Relaxed structures: In2GaSeS3

In In2GaSeS3, one In atom in 8 (6-fold site) was replaced by Cd or Sb. All runs used one cell of 28 atoms, in which the atoms and the lattice relaxed.

In2GaSeS3 (P3m1), relaxed in LDA (CP2K):
{"group": "P3m1", "cell": {"a": 3.91, "c": 12.554}, "sites": [["Ga", "1c", "2/3", "1/3", 0.6943], ["In", "1a", 0, 0, 0.9897], ["In", "1b", "1/3", "2/3", 0.2997], ["S", "1b", "1/3", "2/3", 0.1049], ["S", "1b", "1/3", "2/3", 0.633], ["S", "1c", "2/3", "1/3", 0.877], ["Se", "1c", "2/3", "1/3", 0.4015]]}

Cd substituting for In (6-fold site) in In2GaSeS3 (P3m1), 1 in 8, relaxed in r2SCAN+D3(BJ) (VASP):
{"group": "P3m1", "cell": {"a": 7.892, "c": 12.686}, "sites": [["Cd", "1a", 0, 0, 0.0157], ["Ga", "1b", "1/3", "2/3", 0.3023], ["Ga", "3d", 0.3346, 0.1673, 0.3016], ["In", "1c", "2/3", "1/3", 0.7004], ["In", "3d", 0.1655, 0.331, 0.7057], ["In", "3d", 0.5002, 0.0004, 0.0096], ["S", "1b", "1/3", "2/3", 0.1213], ["S", "1c", "2/3", "1/3", 0.3606], ["S", "1c", "2/3", "1/3", 0.8929], ["S", "3d", 0.1667, 0.3334, 0.8972], ["S", "3d", 0.1679, 0.3358, 0.3607], ["S", "3d", 0.3389, 0.1695, 0.1209], ["Se", "1b", "1/3", "2/3", 0.6092], ["Se", "3d", 0.3312, 0.1656, 0.6036]]}

Cd substituting for In (6-fold site) in In2GaSeS3 (P3m1), 1 in 8, relaxed in rev-vdW-DF2 (VASP):
{"group": "P3m1", "cell": {"a": 7.957, "c": 12.742}, "sites": [["Cd", "1a", 0, 0, 0.0162], ["Ga", "1b", "1/3", "2/3", 0.3031], ["Ga", "3d", 0.3343, 0.1672, 0.3021], ["In", "1c", "2/3", "1/3", 0.6994], ["In", "3d", 0.1658, 0.3316, 0.7048], ["In", "3d", 0.5001, 0.0002, 0.0092], ["S", "1b", "1/3", "2/3", 0.1212], ["S", "1c", "2/3", "1/3", 0.3632], ["S", "1c", "2/3", "1/3", 0.8935], ["S", "3d", 0.1662, 0.3325, 0.8977], ["S", "3d", 0.1678, 0.3355, 0.3636], ["S", "3d", 0.3383, 0.1692, 0.1204], ["Se", "1b", "1/3", "2/3", 0.6062], ["Se", "3d", 0.3308, 0.1654, 0.6013]]}

Cd substituting for In (6-fold site) in In2GaSeS3 (P3m1), 1 in 8, relaxed in LDA (CP2K):
{"group": "P3m1", "cell": {"a": 7.823, "c": 12.461}, "sites": [["Cd", "1a", 0, 0, 0.0184], ["Ga", "1b", "1/3", "2/3", 0.3045], ["Ga", "3d", 0.3351, 0.1675, 0.3043], ["In", "1c", "2/3", "1/3", 0.6974], ["In", "3d", 0, 0.5, 0.0087], ["In", "3d", 0.166, 0.332, 0.7031], ["S", "1b", "1/3", "2/3", 0.1207], ["S", "1c", "2/3", "1/3", 0.3664], ["S", "1c", "2/3", "1/3", 0.8936], ["S", "3d", 0.166, 0.3321, 0.8982], ["S", "3d", 0.1678, 0.3357, 0.3654], ["S", "3d", 0.3399, 0.17, 0.1206], ["Se", "1b", "1/3", "2/3", 0.6028], ["Se", "3d", 0.3305, 0.1652, 0.5984]]}

Sb substituting for In (6-fold site) in In2GaSeS3 (P3m1), 1 in 8, relaxed in r2SCAN+D3(BJ) (VASP):
{"group": "P3m1", "cell": {"a": 7.904, "c": 12.89}, "sites": [["Ga", "1b", "1/3", "2/3", 0.3014], ["Ga", "3d", 0.3295, 0.1647, 0.3054], ["In", "1c", "2/3", "1/3", 0.7025], ["In", "3d", 0.0003, 0.5002, 0.0088], ["In", "3d", 0.1636, 0.3272, 0.7012], ["S", "1b", "1/3", "2/3", 0.1251], ["S", "1c", "2/3", "1/3", 0.3577], ["S", "1c", "2/3", "1/3", 0.891], ["S", "3d", 0.1679, 0.3357, 0.8907], ["S", "3d", 0.1688, 0.3375, 0.3651], ["S", "3d", 0.3361, 0.1681, 0.1268], ["Sb", "1a", 0, 0, 0.0132], ["Se", "1b", "1/3", "2/3", 0.6102], ["Se", "3d", 0.3355, 0.1677, 0.6014]]}

Sb substituting for In (6-fold site) in In2GaSeS3 (P3m1), 1 in 8, relaxed in rev-vdW-DF2 (VASP):
{"group": "P3m1", "cell": {"a": 7.969, "c": 12.938}, "sites": [["Ga", "1b", "1/3", "2/3", 0.3029], ["Ga", "3d", 0.3296, 0.1648, 0.3063], ["In", "1c", "2/3", "1/3", 0.7021], ["In", "3d", 0.0001, 0.5, 0.0096], ["In", "3d", 0.1639, 0.3278, 0.6995], ["S", "1b", "1/3", "2/3", 0.125], ["S", "1c", "2/3", "1/3", 0.3611], ["S", "1c", "2/3", "1/3", 0.8926], ["S", "3d", 0.1683, 0.3365, 0.8909], ["S", "3d", 0.1686, 0.3373, 0.3683], ["S", "3d", 0.3362, 0.1681, 0.1265], ["Sb", "1a", 0, 0, 0.0105], ["Se", "1b", "1/3", "2/3", 0.6061], ["Se", "3d", 0.3362, 0.1681, 0.5988]]}

Sb substituting for In (6-fold site) in In2GaSeS3 (P3m1), 1 in 8, relaxed in LDA (CP2K):
{"group": "P3m1", "cell": {"a": 7.836, "c": 12.635}, "sites": [["Ga", "1b", "1/3", "2/3", 0.3046], ["Ga", "3d", 0.3317, 0.1658, 0.3088], ["In", "1c", "2/3", "1/3", 0.7004], ["In", "3d", 0.1648, 0.3295, 0.6974], ["In", "3d", 0.5001, 0.0002, 0.01], ["S", "1b", "1/3", "2/3", 0.1239], ["S", "1c", "2/3", "1/3", 0.3661], ["S", "1c", "2/3", "1/3", 0.8941], ["S", "3d", 0.1688, 0.3377, 0.3697], ["S", "3d", 0.1701, 0.3403, 0.8919], ["S", "3d", 0.341, 0.1705, 0.1266], ["Sb", "1a", 0, 0, 0.0101], ["Se", "1b", "1/3", "2/3", 0.6006], ["Se", "3d", 0.3362, 0.1681, 0.5959]]}
